Relaxed structures: IrPdGe2

Films of IrPdGe2 with (100) faces were cut to different thicknesses. Each has the bulk's composition, and bare surfaces. Indices refer to the conventional cell of the ordered crystal (Pmn21). The in-plane lattice was held at the bulk's, and all atoms relaxed.

IrPdGe2 (Pmn21), relaxed in r2SCAN+SOC:
{"group": "Pmn2_1", "cell": {"a": 3.642, "b": 5.567, "c": 6.228}, "sites": [["Ge", "2a", 0, 0.0539, 0.3817], ["Ge", "2a", 0, 0.5644, 0.7175], ["Ir", "2a", 0, 0.2486, 0.002], ["Pd", "2a", 0, 0.7465, 0.1029]]}

The (100) surface of IrPdGe2 (Pmn21), 3.6 Å film, relaxed in r2SCAN:
8
Lattice="5.5657 0 0 0 6.2353 0 0 0 14.8143" pbc="T T F"
Ge 0.003 1.24 6.133
Ge 2.78 4.359 6.133
Ir 1.391 2.799 7.409
Pd 4.174 2.799 7.404
Pd 1.391 5.917 7.41
Ir 4.174 5.917 7.405
Ge 2.786 1.241 8.681
Ge 5.562 4.358 8.681

The (100) surface of IrPdGe2 (Pmn21), 3.6 Å film, relaxed in PBEsol:
8
Lattice="5.5409 0 0 0 6.1831 0 0 0 14.8143" pbc="T T F"
Ge 0 1.23 6.118
Ge 2.77 4.322 6.118
Ir 1.385 2.776 7.407
Pd 4.156 2.776 7.407
Pd 1.385 5.868 7.408
Ir 4.156 5.868 7.407
Ge 2.771 1.23 8.696
Ge 0 4.322 8.696

The (100) surface of IrPdGe2 (Pmn21), 3.6 Å film, relaxed in r2SCAN+SOC:
8
Lattice="5.5668 0 0 0 6.2282 0 0 0 14.8143" pbc="T T F"
Ge 0.002 1.239 6.125
Ge 2.781 4.354 6.125
Ir 1.392 2.796 7.409
Pd 4.175 2.796 7.405
Pd 1.392 5.91 7.409
Ir 4.175 5.91 7.406
Ge 2.786 1.239 8.689
Ge 5.565 4.353 8.689

The (100) surface of IrPdGe2 (Pmn21), 5.4 Å film, relaxed in r2SCAN:
12
Lattice="5.5657 0 0 0 6.2353 0 0 0 16.6287" pbc="T T F"
Pd 4.108 2.548 6.53
Ge 3.085 4.786 6.518
Ge 0.343 0.878 6.626
Ir 1.356 3.052 6.674
Ge 2.548 1.744 8.314
Ge 5.275 3.813 8.314
Pd 1.429 5.595 8.314
Ir 4.208 6.148 8.314
Ge 0.343 0.878 10.003
Ir 1.356 3.052 9.955
Pd 4.108 2.548 10.098
Ge 3.085 4.786 10.111

The (100) surface of IrPdGe2 (Pmn21), 5.4 Å film, relaxed in PBEsol:
12
Lattice="5.5409 0 0 0 6.1831 0 0 0 16.6287" pbc="T T F"
Pd 4.084 2.512 6.534
Ge 3.079 4.759 6.505
Ge 0.354 0.854 6.619
Ir 1.341 3.044 6.681
Ge 2.53 1.732 8.314
Ge 5.223 3.78 8.314
Pd 1.434 5.535 8.314
Ir 4.2 6.11 8.314
Ir 1.341 3.044 9.948
Ge 0.354 0.854 10.009
Pd 4.084 2.512 10.094
Ge 3.079 4.759 10.124

The (100) surface of IrPdGe2 (Pmn21), 5.4 Å film, relaxed in r2SCAN+SOC:
12
Lattice="5.5668 0 0 0 6.2282 0 0 0 16.6287" pbc="T T F"
Pd 4.106 2.542 6.527
Ge 3.086 4.784 6.514
Ge 0.347 0.878 6.628
Ir 1.356 3.054 6.691
Ge 2.556 1.731 8.314
Ge 5.257 3.813 8.314
Pd 1.431 5.581 8.314
Ir 4.216 6.141 8.314
Ir 1.356 3.054 9.938
Ge 0.347 0.878 10.001
Pd 4.106 2.542 10.102
Ge 3.086 4.784 10.115

The (100) surface of IrPdGe2 (Pmn21), 7.3 Å film, relaxed in r2SCAN:
16
Lattice="5.5657 0 0 0 6.2353 0 0 0 18.443" pbc="T T F"
Ge 0.279 0.876 6.457
Ge 3.049 4.741 6.484
Pd 4.061 2.539 6.619
Ir 1.295 3.043 6.697
Ir 4.162 6.161 8.123
Pd 1.388 5.661 8.221
Ge 2.459 1.783 8.379
Ge 5.302 3.828 8.366
Ge 0.264 0.71 10.077
Ge 3.107 4.9 10.064
Pd 4.178 2.543 10.222
Ir 1.403 3.043 10.32
Ir 4.271 6.161 11.746
Pd 1.505 5.656 11.824
Ge 2.517 1.623 11.959
Ge 5.287 3.993 11.986

The (100) surface of IrPdGe2 (Pmn21), 7.3 Å film, relaxed in PBEsol:
16
Lattice="5.5409 0 0 0 6.1831 0 0 0 18.443" pbc="T T F"
Ge 0.32 0.852 6.466
Ge 3.074 4.712 6.484
Pd 4.059 2.5 6.622
Ir 1.298 3.04 6.694
Ir 4.168 6.132 8.149
Pd 1.406 5.59 8.23
Ge 2.448 1.774 8.379
Ge 5.265 3.791 8.376
Ge 0.276 0.699 10.067
Ge 3.093 4.866 10.064
Pd 4.135 2.498 10.213
Ir 1.373 3.041 10.294
Ir 4.243 6.132 11.749
Pd 1.482 5.592 11.821
Ge 2.467 1.621 11.959
Ge 5.221 3.943 11.977

The (100) surface of IrPdGe2 (Pmn21), 7.3 Å film, relaxed in r2SCAN+SOC:
16
Lattice="5.5668 0 0 0 6.2282 0 0 0 18.443" pbc="T T F"
Ge 0.289 0.876 6.463
Ge 3.058 4.74 6.478
Pd 4.064 2.533 6.617
Ir 1.298 3.048 6.696
Ir 4.168 6.156 8.129
Pd 1.392 5.646 8.221
Ge 2.459 1.777 8.377
Ge 5.296 3.823 8.366
Ge 0.271 0.709 10.077
Ge 3.107 4.892 10.066
Pd 4.174 2.532 10.222
Ir 1.398 3.042 10.314
Ir 4.269 6.162 11.747
Pd 1.503 5.647 11.826
Ge 2.509 1.626 11.965
Ge 5.278 3.99 11.98
